ZrSn2C3 (Imm2)

This crystal was modelled from ZrSi2C3 (Imm2; itself made from SiC by substitution) by replacing Si by Sn.

How was it computed?
The geometry is from PBEsol (Quantum ESPRESSO, 60 Ry cutoff) under symmetry constraints. Single-point runs followed with G0W0@r2SCAN (VASP). Values from the machine-learned potential PET-OMat-S follow a separate relaxation.

Computing times, on virtual CPUs of a shared Intel Xeon server
Method | k-points | One run
PBEsol (Quantum ESPRESSO) | 9×9×9 | 3 min on 4 CPUs
r2SCAN (VASP) | 9×9×9 | not given
TASK (GPAW) | 9×9×9 | not given
B3LYP (VASP) | 5×5×5 | not given
HSE06 (VASP) | 5×5×5 | not given
G0W0@r2SCAN (VASP) | 4×4×4 | not given
evGW@r2SCAN (VASP) | 4×4×4 | not given
PET-OMat-S | n/a | under 1 s on 1 CPU
One run is the wall time to compute the 6-atom cell from scratch, at fixed geometry with those k-points, plus any analysis of its bands, orbitals and charges, which differs between methods.

The G0W0@r2SCAN k-mesh misses a band edge, which was reached by a step of 0.15 eV along the PBEsol bands. The formation energy's elemental references include diamond-cubic C.

What does the calculation predict?
Property | Method and value
Band gap (eV) | PBEsol gives 1.08, G0W0@r2SCAN gives 1.56
Formation energy (eV/atom) | PBEsol gives 0.510, PET-OMat-S gives 0.480
Volume per atom (Å³) | PBEsol gives 16.10, PET-OMat-S gives 16.64
Bulk modulus (GPa) | PBEsol gives 137, PET-OMat-S gives 126

In PBEsol the gap is indirect; the valence edge is mainly C p; the conduction edge is mainly Zr d and Sn p. evGW@r2SCAN tends to overestimate gaps. The self-consistent evGW@r2SCAN in the program VASP gives a band gap of 1.57 eV. The hybrid B3LYP in the program VASP disagrees on the band gap, giving 2.40 eV.

What is known of its stability?
At 0 K, PBEsol finds no imaginary vibration at the zone centre. In PBEsol it is unstable against its elements.

Where are the atoms?
data_ZrSn2C3
_symmetry_space_group_name_H-M 'Imm2'
_symmetry_Int_Tables_number 44
_cell_length_a 3.566
_cell_length_b 10.763
_cell_length_c 5.034
_cell_angle_alpha 90
_cell_angle_beta 90
_cell_angle_gamma 90
loop_
_atom_site_label
_atom_site_fract_x
_atom_site_fract_y
_atom_site_fract_z
C1 0 0 0.9982
C2 0 0.3333 0.0019
Sn1 0 0.1662 0.2492
Zr1 0 0.5 0.2495